Computed properties of Ba3Li2Zn (P4/mmm)

This crystal was modelled from Ba3Mg2Zn (P4/mmm) by replacing Mg by Li.

How was it computed?
Structure relaxed by r2SCAN in our DFT code. Relaxed separately: the hybrid HSE06 (our DFT code).

Computing times, on virtual CPUs of a shared AMD EPYC server
Method | k-points | One run
r2SCAN (our DFT code) | 10×10×3 | 34 s on 1 CPU
r2SCAN+D4 (our DFT code) | 10×10×3 | 28 s on 1 CPU
HSE06 (our DFT code) | 8×8×3 | 41 s on 4 CPUs
HISS+SOC (our DFT code) | 8×8×3 | 82 s on 16 CPUs
One run is the wall time to compute the 6-atom cell from scratch, at fixed geometry with those k-points, plus any analysis of its bands, orbitals and charges, which differs between methods.

The plasma energy is the unscreened one, from the bands' slopes on the Fermi surface, which was sampled on a fine grid of its own, and not on the k-mesh. It is not the plasmon's energy, which is shifted by transitions between bands. Among metals that have been measured, Drude fits to optical data mostly come within 10% of such values for simple and noble metals. They are up to about 40% lower for transition metals and their compounds, and lower still for strongly correlated ones. The mean over directions is a root mean square. The product ρλ of resistivity and mean free path follows from the Fermi surface alone, which was sampled on a fine grid of its own, and not on the k-mesh. It assumes one mean free path λ for all electrons, and gives neither ρ nor λ by itself. The smaller it is, the less resistivity a thin film's or wire's surfaces add. As a guide to real films it is rough: among metals that have been measured, fits to resistivity against thickness match it for some, and are larger for most, at times tenfold. The mean over directions is a harmonic one. HSE06 tends to make a metal's bands too wide and its moments too large, so a GGA is often nearer to measurement.

What does the calculation predict?
Formation energy (eV/atom): r2SCAN gives −0.051, HSE06 gives −0.041
Volume per atom (Å³): r2SCAN gives 40.15, HSE06 gives 40.86
Drude plasma energy (mean over directions), in eV: r2SCAN gives 2.86
Resistivity times mean free path, ρλ (mean over directions), in 10⁻¹⁶ Ω m²: r2SCAN gives 21.4

It has no band gap in r2SCAN. It has none in HSE06 or HISS+SOC either. Local-orbital AM05 in the program SIESTA disagrees on the volume per atom, giving 35.75 Å³. The machine-learned potential PET-OMAD-S disagrees on the volume per atom, giving 37.05 Å³.

What is known of its stability?
At 0 K, PBEsol in our DFT code finds no imaginary vibration in a supercell of 108 atoms.

Where are the atoms?
The crystal is tetragonal, P4/mmm (No. 123), with a = 4.244 Å, c = 13.371 Å. Its sites are Li 2h (1/2, 1/2, 0.1779); Zn 1d (1/2, 1/2, 1/2); Ba 1a (0, 0, 0), 2g (0, 0, 0.3584).